Cd2Be3Te5 (I-4m2)

Cd2Be3Te5 was built from Cd2Zn3Te5 (I-4m2; itself made from ZnTe by substitution) by replacing Zn by Be.

r2SCAN: meta-GGA DFT (VASP), gave the structure
HSE06: hybrid DFT (VASP), at the r2SCAN geometry
PBEsol: plane-wave DFT (VASP), relaxed for itself
PET-OMat-S: machine-learned potential, relaxed for itself

Computing times, on virtual CPUs of a shared AMD EPYC server
Method | k-points | One run
r2SCAN (VASP) | 6×6×6 | 3.3 min on 4 CPUs
PBEsol (VASP) | 6×6×6 | 2.7 min on 1 CPU
SCAN+rVV10 (VASP) | 6×6×6 | 10 min on 2 CPUs
r2SCANh (VASP) | 3×3×3 | 4.6 min on 4 CPUs
HSE06 (VASP) | 3×3×3 | 5.2 min on 4 CPUs
PET-OMat-S | n/a | under 1 s on 1 CPU
One run is the wall time to compute the 10-atom cell from scratch, at fixed geometry with those k-points, plus any analysis of its bands, orbitals and charges, which differs between methods.

Spin-orbit coupling is left out of the properties listed below, though the crystal holds Te.

The crystal is tetragonal (I-4m2). Its primitive cell in extended XYZ format, in Å:
10
Lattice="0 -4.2017 0 -4.2017 0 0 2.1008 -2.1008 -15.4663" pbc="T T T"
Be -2.101 -2.101 0
Be -2.101 -2.101 -6.367
Be 0 -4.202 -9.1
Cd 0 -4.202 -3.188
Cd -2.101 -2.101 -12.279
Te -2.101 -4.202 -1.337
Te 0 -2.101 -5.037
Te -2.101 -4.202 -7.733
Te 0 -2.101 -10.43
Te -2.101 -4.202 -14.129

Be has 4 Te at 2.49 to 2.51 Å; Cd has 4 Te at 2.80 Å.

Band gap (eV): r2SCAN gives 2.17, HSE06 gives 2.57, PBEsol gives 1.66
Formation energy (eV/atom): r2SCAN gives −0.448, PBEsol gives −0.307, PET-OMat-S gives −0.358
Volume per atom (Å³): r2SCAN gives 27.30, PBEsol gives 26.53, PET-OMat-S gives 27.63
Bulk modulus (GPa): PBEsol gives 52, PET-OMat-S gives 47
Harmonic-mean electron mass (m_e): PBEsol gives 0.221
Harmonic-mean hole mass (m_e): r2SCAN gives 0.29, PBEsol gives 0.26
Shear modulus (GPa): PBEsol gives 25, PET-OMat-S gives 23

In r2SCAN the valence edge is mainly Te p.

At 0 K, PBEsol finds no imaginary vibration at the zone centre.